Relaxed structures: GaAl3As2SbP

In GaAl3As2SbP, one Ga atom in 4 was replaced by Mg, Zn or Cd. All runs used one cell of 32 atoms, in which the atoms and the lattice relaxed.

GaAl3As2SbP (Pm), relaxed in PBE (CP2K):
{"group": "Pm", "cell": {"a": 7.108, "b": 4.104, "c": 7.117, "beta": 109.34}, "sites": [["Al", "1a", 0.9929, 0, 0.9962], ["Al", "1b", 0.0153, 0.5, 0.507], ["Al", "1b", 0.499, 0.5, 0.9802], ["As", "1a", 0.1231, 0, 0.3743], ["As", "1b", 0.1253, 0.5, 0.876], ["Ga", "1a", 0.4939, 0, 0.5169], ["P", "1a", 0.6249, 0, 0.8763], ["Sb", "1b", 0.6256, 0.5, 0.3732]]}

Mg substituting for Ga in GaAl3As2SbP (Pm), 1 in 4, relaxed in PBEsol (VASP):
32
Lattice="4.7515 0 6.6845 2.388 -7.957 -6.6933 2.388 7.957 -6.6933" pbc="T T T"
Sb 5.834 -1.916 -9.148
Sb 5.834 1.916 -9.148
Al 5.957 -2.003 -6.558
Al 5.957 2.003 -6.558
As 4.738 -4.016 -5.854
As 8.318 -1.979 -5.855
As 8.318 1.979 -5.855
As 4.738 4.016 -5.854
As 4.731 0 -5.839
Ga 4.928 -4.117 -3.415
Al 8.135 -2.006 -3.371
Ga 4.895 0 -3.395
Al 8.135 2.006 -3.371
Ga 4.928 4.117 -3.415
P 7.122 -4.02 -2.51
Sb 3.604 -2.079 -2.537
P 7.101 0 -2.513
Sb 3.604 2.079 -2.537
P 7.122 4.02 -2.51
Al 7.117 -3.99 -0.051
Al 0.019 0 -0.053
Al 7.121 0 -0.057
Al 7.117 3.99 -0.051
Al 3.595 -1.975 0.062
Al 3.595 1.975 0.062
As 2.351 0 0.722
As 5.94 -1.99 0.839
As 5.94 1.99 0.839
Mg 2.729 0 3.205
Al 5.866 -1.988 3.334
Al 5.866 1.988 3.334
P 4.944 0 4.248

Mg substituting for Ga in GaAl3As2SbP (Pm), 1 in 4, relaxed in PBE (CP2K):
32
Lattice="4.804 0 6.7659 2.4198 -8.0511 -6.7786 2.4198 8.0511 -6.7786" pbc="T T T"
Sb 5.914 -1.949 -9.262
Sb 5.914 1.949 -9.262
Al 6.029 -2.025 -6.652
Al 6.029 2.025 -6.652
As 4.801 -4.06 -5.941
As 8.416 -2.001 -5.931
As 4.793 0 -5.926
As 8.416 2.001 -5.931
As 4.801 4.06 -5.941
Ga 4.992 -4.149 -3.463
Ga 4.992 4.149 -3.463
Al 8.246 -2.027 -3.413
Ga 4.962 0 -3.446
Al 8.246 2.027 -3.413
Sb 3.634 -2.094 -2.56
Sb 3.634 2.094 -2.56
P 7.219 -4.063 -2.543
P 7.199 0 -2.544
P 7.219 4.063 -2.543
Al 7.194 -4.037 -0.052
Al 0.021 0 -0.058
Al 7.198 0 -0.057
Al 7.194 4.037 -0.052
Al 3.632 -1.998 0.058
Al 3.632 1.998 0.058
As 2.385 0 0.729
As 6.002 -2.013 0.849
As 6.002 2.013 0.849
Mg 2.752 0 3.242
Al 5.928 -2.008 3.378
Al 5.928 2.008 3.378
P 4.989 0 4.296

Zn substituting for Ga in GaAl3As2SbP (Pm), 1 in 4, relaxed in PBEsol (VASP):
32
Lattice="4.7253 0 6.6424 2.3707 -7.9811 -6.6481 2.3707 7.9811 -6.6481" pbc="T T T"
Sb 5.885 -1.896 -9.144
Sb 5.885 1.896 -9.144
Al 5.933 -2.002 -6.547
Al 5.933 2.002 -6.547
As 4.714 -4.007 -5.823
As 8.276 -1.987 -5.816
As 4.712 0 -5.816
As 8.276 1.987 -5.816
As 4.714 4.007 -5.823
Ga 4.891 -4.067 -3.38
Ga 4.88 0 -3.374
Ga 4.891 4.067 -3.38
Al 8.131 -2.003 -3.339
Al 8.131 2.003 -3.339
P 7.09 -4.009 -2.493
Sb 3.544 -2.039 -2.501
P 7.08 0 -2.495
Sb 3.544 2.039 -2.501
P 7.09 4.009 -2.493
Al 7.079 0 -0.052
Al 7.076 -3.999 -0.048
Al 7.076 3.999 -0.048
Al 3.563 -1.97 0.101
Al 3.563 1.97 0.101
As 5.909 -1.995 0.834
As 2.332 0 0.83
As 5.909 1.995 0.834
Zn 2.65 0 3.22
Al 5.781 -1.978 3.314
Al 5.781 1.978 3.314
P 4.762 0 4.176
Al 4.738 0 6.586

Zn substituting for Ga in GaAl3As2SbP (Pm), 1 in 4, relaxed in PBE (CP2K):
32
Lattice="4.7825 0 6.7228 2.3969 -8.0835 -6.7268 2.3969 8.0835 -6.7268" pbc="T T T"
Sb 5.945 -1.925 -9.246
Sb 5.945 1.925 -9.246
Al 5.997 -2.028 -6.629
Al 5.997 2.028 -6.629
As 4.77 -4.058 -5.901
As 8.365 -2.012 -5.883
As 4.768 0 -5.894
As 8.365 2.012 -5.883
As 4.77 4.058 -5.901
Ga 4.949 -4.116 -3.418
Al 8.23 -2.029 -3.374
Ga 4.941 0 -3.414
Al 8.23 2.029 -3.374
Ga 4.949 4.116 -3.418
P 7.182 -4.06 -2.518
Sb 3.58 -2.062 -2.525
P 7.173 0 -2.52
Sb 3.58 2.062 -2.525
P 7.182 4.06 -2.518
Al 7.154 -4.05 -0.045
Al 7.156 0 -0.048
Al 7.154 4.05 -0.045
Al 3.6 -1.995 0.098
Al 3.6 1.995 0.098
As 5.971 -2.021 0.846
As 2.364 0 0.832
As 5.971 2.021 0.846
Zn 2.69 0 3.262
Al 5.854 -2.004 3.359
Al 5.854 2.004 3.359
P 4.834 0 4.229
Al 4.795 0 6.666

Cd substituting for Ga in GaAl3As2SbP (Pm), 1 in 4, relaxed in PBEsol (VASP):
32
Lattice="4.7501 0 6.6846 2.384 -7.9805 -6.691 2.384 7.9805 -6.691" pbc="T T T"
Sb 5.824 -1.981 -9.137
Sb 5.824 1.981 -9.137
Al 5.955 -2.01 -6.549
Al 5.955 2.01 -6.549
As 4.737 -4.027 -5.852
As 8.317 -1.985 -5.852
As 8.317 1.985 -5.852
As 4.737 4.027 -5.852
As 4.732 0 -5.841
Ga 4.927 -4.106 -3.415
Al 8.128 -2.012 -3.369
Ga 4.893 0 -3.394
Al 8.128 2.012 -3.369
Ga 4.927 4.106 -3.415
P 7.117 -4.03 -2.508
Sb 3.595 -2.071 -2.536
P 7.101 0 -2.513
Sb 3.595 2.071 -2.536
P 7.117 4.03 -2.508
Al 7.119 0 -0.056
Al 7.114 -4.001 -0.049
Al 7.114 4.001 -0.049
Al 3.6 -1.986 0.066
Al 3.6 1.986 0.066
As 2.358 0 0.7
As 5.942 -1.995 0.839
As 5.942 1.995 0.839
Cd 2.669 0 3.237
Al 5.853 -1.993 3.332
Al 5.853 1.993 3.332
P 4.931 0 4.244
Al 4.767 0 6.629

Cd substituting for Ga in GaAl3As2SbP (Pm), 1 in 4, relaxed in PBE (CP2K):
32
Lattice="4.8057 0 6.7709 2.4176 -8.0713 -6.7814 2.4176 8.0713 -6.7814" pbc="T T T"
Sb 5.897 -2.004 -9.252
Sb 5.897 2.004 -9.252
Al 6.028 -2.033 -6.644
Al 6.028 2.033 -6.644
As 4.803 -4.074 -5.941
As 8.419 -2.006 -5.932
As 4.797 0 -5.929
As 8.419 2.006 -5.932
As 4.803 4.074 -5.941
Ga 4.993 -4.152 -3.465
Ga 4.993 4.152 -3.465
Al 8.238 -2.035 -3.412
Ga 4.961 0 -3.444
Al 8.238 2.035 -3.412
Sb 3.635 -2.095 -2.565
Sb 3.635 2.095 -2.565
P 7.217 -4.075 -2.542
P 7.202 0 -2.545
P 7.217 4.075 -2.542
Al 7.197 -4.047 -0.05
Al 0.022 0 -0.061
Al 7.202 0 -0.057
Al 7.197 4.047 -0.05
Al 3.639 -2.009 0.055
Al 3.639 2.009 0.055
As 2.392 0 0.698
As 6.008 -2.018 0.849
As 6.008 2.018 0.849
Cd 2.706 0 3.267
Al 5.928 -2.014 3.379
Al 5.928 2.014 3.379
P 4.997 0 4.299
